Orthorhombic YZn2AlGa from first principles

YZn2AlGa was modelled from YCu2Ga2 (P4/nmm) by replacing Cu by Zn, then making a 2 + 2 superlattice of Ga and Al (110) planes.

r2SCAN: meta-GGA DFT (VASP), gave the structure
PET-MAD-S 1.6: machine-learned potential, relaxed for itself

Computing times, on virtual CPUs of a shared Intel Xeon server
Method | k-points | One run
r2SCAN (VASP) | 6×6×3 | 9.7 min on 16 CPUs
TASK (VASP) | 6×6×3 | 35 min on 16 CPUs
PET-MAD-S 1.6 | n/a | under 1 s on 1 CPU
One run is the wall time to compute the 20-atom cell from scratch, at fixed geometry with those k-points, plus any analysis of its bands, orbitals and charges, which differs between methods.

The density of states is a broadened average over interpolated bands, and can be 20% or more from the value at the Fermi level itself.

Property | r2SCAN | PET-MAD-S 1.6
Formation energy (eV/atom) | −0.471 | −0.472
Volume per atom (Å³) | 18.06 | 18.05
Bulk modulus (GPa) | n/a | 80
Density of states within 0.4 eV of E_F (states/eV per atom) | 0.23 | n/a

It has no band gap in r2SCAN, and the states at the Fermi level are mainly Y d and Zn p.

At 0 K, PET-MAD-S 1.6 finds no imaginary vibration in a supercell of 80 atoms.

The crystal is orthorhombic (Pma2). Its primitive cell in POSCAR format:
YZn2AlGa
1.0
0 5.7838 0
0 0 5.7763
10.8146 0 0
Zn Al Ga Y
8 4 4 4
Direct
0 0.9942 0
0.5 0.505 0
0.5 0.9942 0
0 0.505 0
0.75 0.2506 0.3579
0.25 0.7503 0.3602
0.25 0.2506 0.6421
0.75 0.7503 0.6398
0 0.0014 0.5
0.5 0.0014 0.5
0.75 0.2501 0.1347
0.25 0.2501 0.8653
0.5 0.4995 0.5
0 0.4995 0.5
0.25 0.7491 0.1395
0.75 0.7491 0.8605
0.75 0.2504 0.7517
0.25 0.7494 0.7518
0.25 0.2504 0.2483
0.75 0.7494 0.2482